Relaxed structures: ZrTa2NbN4

In ZrTa2NbN4, one Zr atom in 4 was replaced by Sn or Hf. All runs used one cell of 32 atoms, in which the atoms and the lattice relaxed.

ZrTa2NbN4 (P4mm), relaxed in PBEsol:
{"group": "P4mm", "cell": {"a": 3.101, "c": 8.973}, "sites": [["N", "1a", 0, 0, 0.2403], ["N", "1a", 0, 0, 0.7367], ["N", "1b", 0.5, 0.5, 0.0156], ["N", "1b", 0.5, 0.5, 0.507], ["Nb", "1a", 0, 0, 0.991], ["Ta", "1a", 0, 0, 0.4881], ["Ta", "1b", 0.5, 0.5, 0.26], ["Zr", "1b", 0.5, 0.5, 0.7613]]}

ZrTa2NbN4 (P4mm), relaxed in r2SCAN+SOC:
{"group": "P4mm", "cell": {"a": 3.109, "c": 9.093}, "sites": [["N", "1a", 0, 0, 0.0199], ["N", "1a", 0, 0, 0.5092], ["N", "1b", 0.5, 0.5, 0.2381], ["N", "1b", 0.5, 0.5, 0.733], ["Nb", "1b", 0.5, 0.5, 0.9887], ["Ta", "1a", 0, 0, 0.2631], ["Ta", "1b", 0.5, 0.5, 0.4855], ["Zr", "1a", 0, 0, 0.7624]]}

ZrTa2NbN4 (P4mm), relaxed in HSEsol:
{"group": "P4mm", "cell": {"a": 3.082, "c": 8.965}, "sites": [["N", "1a", 0, 0, 0.0168], ["N", "1a", 0, 0, 0.5079], ["N", "1b", 0.5, 0.5, 0.2395], ["N", "1b", 0.5, 0.5, 0.7355], ["Nb", "1b", 0.5, 0.5, 0.9903], ["Ta", "1a", 0, 0, 0.2612], ["Ta", "1b", 0.5, 0.5, 0.4866], ["Zr", "1a", 0, 0, 0.762]]}

ZrTa2NbN4 (P4mm), relaxed in HSE06:
{"group": "P4mm", "cell": {"a": 3.098, "c": 9.027}, "sites": [["N", "1a", 0, 0, 0.0173], ["N", "1a", 0, 0, 0.5081], ["N", "1b", 0.5, 0.5, 0.2394], ["N", "1b", 0.5, 0.5, 0.7352], ["Nb", "1b", 0.5, 0.5, 0.99], ["Ta", "1a", 0, 0, 0.2614], ["Ta", "1b", 0.5, 0.5, 0.4862], ["Zr", "1a", 0, 0, 0.7623]]}

Sn substituting for Zr in ZrTa2NbN4 (P4mm), 1 in 4, relaxed in r2SCAN:
{"group": "I4mm", "cell": {"a": 6.179, "c": 18.626}, "sites": [["N", "2a", 0, 0, 0.2345], ["N", "2a", 0, 0, 0.4887], ["N", "2a", 0, 0, 0.7457], ["N", "2a", 0, 0, 0.9746], ["N", "4b", 0, 0.5, 0.2453], ["N", "4b", 0, 0.5, 0.4871], ["N", "8c", 0.245, 0.245, 0.6397], ["N", "8c", 0.2498, 0.2498, 0.3821], ["Nb", "8c", 0.2456, 0.2456, 0.0068], ["Sn", "2a", 0, 0, 0.1153], ["Ta", "2a", 0, 0, 0.369], ["Ta", "2a", 0, 0, 0.8648], ["Ta", "4b", 0, 0.5, 0.3682], ["Ta", "8c", 0.2431, 0.2431, 0.258], ["Zr", "2a", 0, 0, 0.6195], ["Zr", "4b", 0, 0.5, 0.12]]}

Sn substituting for Zr in ZrTa2NbN4 (P4mm), 1 in 4, relaxed in PBEsol:
{"group": "I4mm", "cell": {"a": 6.182, "c": 18.258}, "sites": [["N", "2a", 0, 0, 0.2423], ["N", "2a", 0, 0, 0.4915], ["N", "2a", 0, 0, 0.7433], ["N", "2a", 0, 0, 0.9758], ["N", "4b", 0, 0.5, 0.2472], ["N", "4b", 0, 0.5, 0.492], ["N", "8c", 0.2448, 0.2448, 0.6377], ["N", "8c", 0.2497, 0.2497, 0.8808], ["Nb", "8c", 0.2434, 0.2434, 0.0041], ["Sn", "2a", 0, 0, 0.1163], ["Ta", "2a", 0, 0, 0.3711], ["Ta", "2a", 0, 0, 0.8646], ["Ta", "4b", 0, 0.5, 0.3703], ["Ta", "8c", 0.2498, 0.2498, 0.2572], ["Zr", "2a", 0, 0, 0.6167], ["Zr", "4b", 0, 0.5, 0.1199]]}

Sn substituting for Zr in ZrTa2NbN4 (P4mm), 1 in 4, relaxed in r2SCAN+SOC:
{"group": "I4mm", "cell": {"a": 6.176, "c": 18.641}, "sites": [["N", "2a", 0, 0, 0.2339], ["N", "2a", 0, 0, 0.4887], ["N", "2a", 0, 0, 0.7457], ["N", "2a", 0, 0, 0.9744], ["N", "4b", 0, 0.5, 0.2452], ["N", "4b", 0, 0.5, 0.4869], ["N", "8c", 0.245, 0.245, 0.6399], ["N", "8c", 0.2498, 0.2498, 0.3823], ["Nb", "8c", 0.2457, 0.2457, 0.0069], ["Sn", "2a", 0, 0, 0.1152], ["Ta", "2a", 0, 0, 0.3691], ["Ta", "2a", 0, 0, 0.8647], ["Ta", "4b", 0, 0.5, 0.368], ["Ta", "8c", 0.2429, 0.2429, 0.2581], ["Zr", "2a", 0, 0, 0.6196], ["Zr", "4b", 0, 0.5, 0.1201]]}

Hf substituting for Zr in ZrTa2NbN4 (P4mm), 1 in 4, relaxed in r2SCAN:
{"group": "I4mm", "cell": {"a": 6.214, "c": 18.173}, "sites": [["Hf", "2a", 0, 0, 0.1194], ["N", "2a", 0, 0, 0.2442], ["N", "2a", 0, 0, 0.4894], ["N", "2a", 0, 0, 0.7457], ["N", "2a", 0, 0, 0.9922], ["N", "4b", 0, 0.5, 0.2454], ["N", "4b", 0, 0.5, 0.49], ["N", "8c", 0.2477, 0.2477, 0.1333], ["N", "8c", 0.2498, 0.2498, 0.881], ["Nb", "8c", 0.2493, 0.2493, 0.5055], ["Ta", "2a", 0, 0, 0.3682], ["Ta", "2a", 0, 0, 0.8687], ["Ta", "4b", 0, 0.5, 0.3685], ["Ta", "8c", 0.2497, 0.2497, 0.2573], ["Zr", "2a", 0, 0, 0.6188], ["Zr", "4b", 0, 0.5, 0.1186]]}

Hf substituting for Zr in ZrTa2NbN4 (P4mm), 1 in 4, relaxed in PBEsol:
{"group": "I4mm", "cell": {"a": 6.198, "c": 17.939}, "sites": [["Hf", "2a", 0, 0, 0.1197], ["N", "2a", 0, 0, 0.2453], ["N", "2a", 0, 0, 0.4917], ["N", "2a", 0, 0, 0.7468], ["N", "2a", 0, 0, 0.9938], ["N", "4b", 0, 0.5, 0.2463], ["N", "4b", 0, 0.5, 0.492], ["N", "8c", 0.248, 0.248, 0.1317], ["N", "8c", 0.25, 0.25, 0.3799], ["Nb", "8c", 0.2493, 0.2493, 0.5044], ["Ta", "2a", 0, 0, 0.3695], ["Ta", "2a", 0, 0, 0.8704], ["Ta", "4b", 0, 0.5, 0.3699], ["Ta", "8c", 0.2499, 0.2499, 0.2561], ["Zr", "2a", 0, 0, 0.6193], ["Zr", "4b", 0, 0.5, 0.1191]]}

Hf substituting for Zr in ZrTa2NbN4 (P4mm), 1 in 4, relaxed in r2SCAN+SOC:
{"group": "I4mm", "cell": {"a": 6.213, "c": 18.177}, "sites": [["Hf", "2a", 0, 0, 0.1194], ["N", "2a", 0, 0, 0.2441], ["N", "2a", 0, 0, 0.4893], ["N", "2a", 0, 0, 0.7456], ["N", "2a", 0, 0, 0.9921], ["N", "4b", 0, 0.5, 0.2453], ["N", "4b", 0, 0.5, 0.4899], ["N", "8c", 0.2476, 0.2476, 0.1334], ["N", "8c", 0.2498, 0.2498, 0.8811], ["Nb", "8c", 0.2493, 0.2493, 0.5056], ["Ta", "2a", 0, 0, 0.3681], ["Ta", "2a", 0, 0, 0.8686], ["Ta", "4b", 0, 0.5, 0.3684], ["Ta", "8c", 0.2497, 0.2497, 0.2574], ["Zr", "2a", 0, 0, 0.6187], ["Zr", "4b", 0, 0.5, 0.1186]]}

Hf substituting for Zr in ZrTa2NbN4 (P4mm), 1 in 4, relaxed in HSEsol:
{"group": "I4mm", "cell": {"a": 6.161, "c": 17.925}, "sites": [["Hf", "2a", 0, 0, 0.1196], ["N", "2a", 0, 0, 0.2451], ["N", "2a", 0, 0, 0.491], ["N", "2a", 0, 0, 0.7463], ["N", "2a", 0, 0, 0.9934], ["N", "4b", 0, 0.5, 0.2459], ["N", "4b", 0, 0.5, 0.4914], ["N", "8c", 0.2481, 0.2481, 0.1322], ["N", "8c", 0.25, 0.25, 0.8803], ["Nb", "8c", 0.2492, 0.2492, 0.5047], ["Ta", "2a", 0, 0, 0.3691], ["Ta", "2a", 0, 0, 0.8698], ["Ta", "4b", 0, 0.5, 0.3693], ["Ta", "8c", 0.25, 0.25, 0.2569], ["Zr", "2a", 0, 0, 0.6189], ["Zr", "4b", 0, 0.5, 0.1187]]}

Hf substituting for Zr in ZrTa2NbN4 (P4mm), 1 in 4, relaxed in HSE06:
{"group": "I4mm", "cell": {"a": 6.193, "c": 18.048}, "sites": [["Hf", "2a", 0, 0, 0.1196], ["N", "2a", 0, 0, 0.245], ["N", "2a", 0, 0, 0.4908], ["N", "2a", 0, 0, 0.7462], ["N", "2a", 0, 0, 0.9932], ["N", "4b", 0, 0.5, 0.2458], ["N", "4b", 0, 0.5, 0.4913], ["N", "8c", 0.2482, 0.2482, 0.1323], ["N", "8c", 0.25, 0.25, 0.8804], ["Nb", "8c", 0.2492, 0.2492, 0.5048], ["Ta", "2a", 0, 0, 0.369], ["Ta", "2a", 0, 0, 0.8697], ["Ta", "4b", 0, 0.5, 0.3692], ["Ta", "8c", 0.25, 0.25, 0.757], ["Zr", "2a", 0, 0, 0.6187], ["Zr", "4b", 0, 0.5, 0.1185]]}
